Relaxed structures: TaNb2Mo3

In TaNb2Mo3, a fraction x of the Mo atoms was replaced by W. Every composition used one cell of 12 atoms with 6 of these sites, and the atoms and the lattice relaxed.

TaNb2Mo3 (P4/mmm), relaxed in AM05 (VASP):
{"group": "P4/mmm", "cell": {"a": 3.192, "c": 9.604}, "sites": [["Mo", "1d", 0.5, 0.5, 0.5], ["Mo", "2h", 0.5, 0.5, 0.1665], ["Nb", "2g", 0, 0, 0.3331], ["Ta", "1a", 0, 0, 0]]}

TaNb2Mo3 (P4/mmm), relaxed in vdW-DF3-opt2 (Quantum ESPRESSO):
{"group": "P4/mmm", "cell": {"a": 3.205, "c": 9.639}, "sites": [["Mo", "1d", 0.5, 0.5, 0.5], ["Mo", "2h", 0.5, 0.5, 0.167], ["Nb", "2g", 0, 0, 0.3332], ["Ta", "1a", 0, 0, 0]]}

TaNb2Mo3 (P4/mmm), relaxed in r2SCAN+SOC (our DFT code):
{"group": "P4/mmm", "cell": {"a": 3.216, "c": 9.667}, "sites": [["Mo", "1d", 0.5, 0.5, 0.5], ["Mo", "2h", 0.5, 0.5, 0.1668], ["Nb", "2g", 0, 0, 0.3331], ["Ta", "1a", 0, 0, 0]]}

Ta2Nb4Mo5W (I4/mmm), relaxed in PBEsol (our DFT code):
{"group": "I4/mmm", "cell": {"a": 4.517, "c": 19.213}, "sites": [["Mo", "2a", 0, 0, 0], ["Mo", "4e", 0, 0, 0.1668], ["Mo", "4e", 0, 0, 0.3337], ["Nb", "8g", 0, 0.5, 0.0837], ["Ta", "4d", 0, 0.5, 0.25], ["W", "2b", 0, 0, 0.5]]}

Ta2Nb4Mo5W (I4/mmm), relaxed in r2SCAN+SOC (our DFT code):
{"group": "I4/mmm", "cell": {"a": 4.549, "c": 19.34}, "sites": [["Mo", "2a", 0, 0, 0], ["Mo", "4e", 0, 0, 0.167], ["Mo", "4e", 0, 0, 0.3337], ["Nb", "8g", 0, 0.5, 0.0837], ["Ta", "4d", 0, 0.5, 0.25], ["W", "2b", 0, 0, 0.5]]}

Ta2Nb4Mo3W3 (I4/mmm), relaxed in PBEsol (our DFT code):
{"group": "I4/mmm", "cell": {"a": 4.523, "c": 19.234}, "sites": [["Mo", "2b", 0, 0, 0.5], ["Mo", "4e", 0, 0, 0.1665], ["Nb", "8g", 0, 0.5, 0.0834], ["Ta", "4d", 0, 0.5, 0.25], ["W", "2a", 0, 0, 0], ["W", "4e", 0, 0, 0.3336]]}

Ta2Nb4Mo3W3 (I4/mmm), relaxed in AM05 (VASP):
{"group": "I4/mmm", "cell": {"a": 4.519, "c": 19.221}, "sites": [["Mo", "2b", 0, 0, 0.5], ["Mo", "4e", 0, 0, 0.1668], ["Nb", "8g", 0, 0.5, 0.0834], ["Ta", "4d", 0, 0.5, 0.25], ["W", "2a", 0, 0, 0], ["W", "4e", 0, 0, 0.3333]]}

Ta2Nb4Mo3W3 (I4/mmm), relaxed in vdW-DF3-opt2 (Quantum ESPRESSO):
{"group": "I4/mmm", "cell": {"a": 4.541, "c": 19.309}, "sites": [["Mo", "2b", 0, 0, 0.5], ["Mo", "4e", 0, 0, 0.1665], ["Nb", "8g", 0, 0.5, 0.0834], ["Ta", "4d", 0, 0.5, 0.25], ["W", "2a", 0, 0, 0], ["W", "4e", 0, 0, 0.3335]]}

Ta2Nb4Mo3W3 (I4/mmm), relaxed in r2SCAN+SOC (our DFT code):
{"group": "I4/mmm", "cell": {"a": 4.554, "c": 19.362}, "sites": [["Mo", "2b", 0, 0, 0.5], ["Mo", "4e", 0, 0, 0.1666], ["Nb", "8g", 0, 0.5, 0.0835], ["Ta", "4d", 0, 0.5, 0.25], ["W", "2a", 0, 0, 0], ["W", "4e", 0, 0, 0.3335]]}

Ta2Nb4Mo3W3 (I4/mmm), relaxed in HSE06 (our DFT code):
{"group": "I4/mmm", "cell": {"a": 4.537, "c": 19.307}, "sites": [["Mo", "2b", 0, 0, 0.5], ["Mo", "4e", 0, 0, 0.1663], ["Nb", "8g", 0, 0.5, 0.0834], ["Ta", "4d", 0, 0.5, 0.25], ["W", "2a", 0, 0, 0], ["W", "4e", 0, 0, 0.3338]]}

Ta2Nb4MoW5 (I4/mmm), relaxed in r2SCAN (our DFT code):
{"group": "I4/mmm", "cell": {"a": 4.558, "c": 19.374}, "sites": [["Mo", "2a", 0, 0, 0], ["Nb", "8g", 0, 0.5, 0.0832], ["Ta", "4d", 0, 0.5, 0.25], ["W", "2b", 0, 0, 0.5], ["W", "4e", 0, 0, 0.1668], ["W", "4e", 0, 0, 0.3338]]}

Ta2Nb4MoW5 (I4/mmm), relaxed in PBEsol (our DFT code):
{"group": "I4/mmm", "cell": {"a": 4.528, "c": 19.256}, "sites": [["Mo", "2a", 0, 0, 0], ["Nb", "8g", 0, 0.5, 0.0831], ["Ta", "4d", 0, 0.5, 0.25], ["W", "2b", 0, 0, 0.5], ["W", "4e", 0, 0, 0.1667], ["W", "4e", 0, 0, 0.3339]]}

Ta2Nb4MoW5 (I4/mmm), relaxed in r2SCAN+SOC (our DFT code):
{"group": "I4/mmm", "cell": {"a": 4.559, "c": 19.377}, "sites": [["Mo", "2a", 0, 0, 0], ["Nb", "8g", 0, 0.5, 0.0832], ["Ta", "4d", 0, 0.5, 0.25], ["W", "2b", 0, 0, 0.5], ["W", "4e", 0, 0, 0.1669], ["W", "4e", 0, 0, 0.3339]]}

TaNb2W3 (P4/mmm), relaxed in AM05 (VASP):
{"group": "P4/mmm", "cell": {"a": 3.199, "c": 9.615}, "sites": [["Nb", "2g", 0, 0, 0.3332], ["Ta", "1a", 0, 0, 0], ["W", "1d", 0.5, 0.5, 0.5], ["W", "2h", 0.5, 0.5, 0.1666]]}

TaNb2W3 (P4/mmm), relaxed in vdW-DF3-opt2 (Quantum ESPRESSO):
{"group": "P4/mmm", "cell": {"a": 3.216, "c": 9.668}, "sites": [["Nb", "2g", 0, 0, 0.3333], ["Ta", "1a", 0, 0, 0], ["W", "1d", 0.5, 0.5, 0.5], ["W", "2h", 0.5, 0.5, 0.167]]}
